Relaxed structures: Cs4AsI

In Cs4AsI, a fraction x of the As atoms was replaced by P. Every composition used one cell of 12 atoms with 2 of these sites, and the atoms and the lattice relaxed.

Cs4AsI (started in R-3m), relaxed in LDA (CP2K):
{"group": "C2/m", "cell": {"a": 10.801, "b": 6.237, "c": 10.003, "beta": 111.12}, "sites": [["As", "2a", 0, 0, 0], ["Cs", "4i", 0.1187, 0, 0.3563], ["Cs", "4i", 0.1431, 0.5, 0.9295], ["I", "2d", 0, 0.5, 0.5]]}

Cs8AsPI2 (C2/m), relaxed in PBEsol (our DFT code) (doubtful: it relaxed to a cell whose proportions differ from the given one's by over 8%):
{"group": "C2/m", "cell": {"a": 20.08, "b": 6.193, "c": 10.72, "beta": 100.2}, "sites": [["As", "2d", 0, 0.5, 0.5], ["Cs", "4i", 0.0408, 0, 0.6835], ["Cs", "4i", 0.0413, 0.5, 0.1774], ["Cs", "4i", 0.1671, 0, 0.0555], ["Cs", "4i", 0.1708, 0.5, 0.5574], ["I", "4i", 0.2494, 0.5, 0.2486], ["P", "2a", 0, 0, 0]]}

Cs8AsPI2 (C2/m), relaxed in LDA (CP2K):
{"group": "C2/m", "cell": {"a": 18.89, "b": 6.217, "c": 10.762, "beta": 100.9}, "sites": [["As", "2d", 0, 0.5, 0.5], ["Cs", "4i", 0.0342, 0, 0.6794], ["Cs", "4i", 0.0344, 0.5, 0.1767], ["Cs", "4i", 0.1759, 0, 0.058], ["Cs", "4i", 0.1791, 0.5, 0.5606], ["I", "4i", 0.2494, 0.5, 0.2494], ["P", "2a", 0, 0, 0]]}

Cs4PI (C2/m), relaxed in r2SCAN (our DFT code):
{"group": "C2/m", "cell": {"a": 10.867, "b": 6.276, "c": 10.657, "beta": 109.89}, "sites": [["Cs", "4i", 0.1116, 0, 0.3348], ["Cs", "4i", 0.1394, 0.5, 0.9183], ["I", "2d", 0, 0.5, 0.5], ["P", "2a", 0, 0, 0]]}

Cs4PI (started in C2/m), relaxed in PBEsol (our DFT code) (doubtful: it relaxed to a cell whose proportions differ from the given one's by over 8%):
{"group": "R-3m", "cell": {"a": 6.136, "c": 29.62}, "sites": [["Cs", "6c", 0, 0, 0.1115], ["Cs", "6c", 0, 0, 0.3605], ["I", "3b", 0, 0, 0.5], ["P", "3a", 0, 0, 0]]}
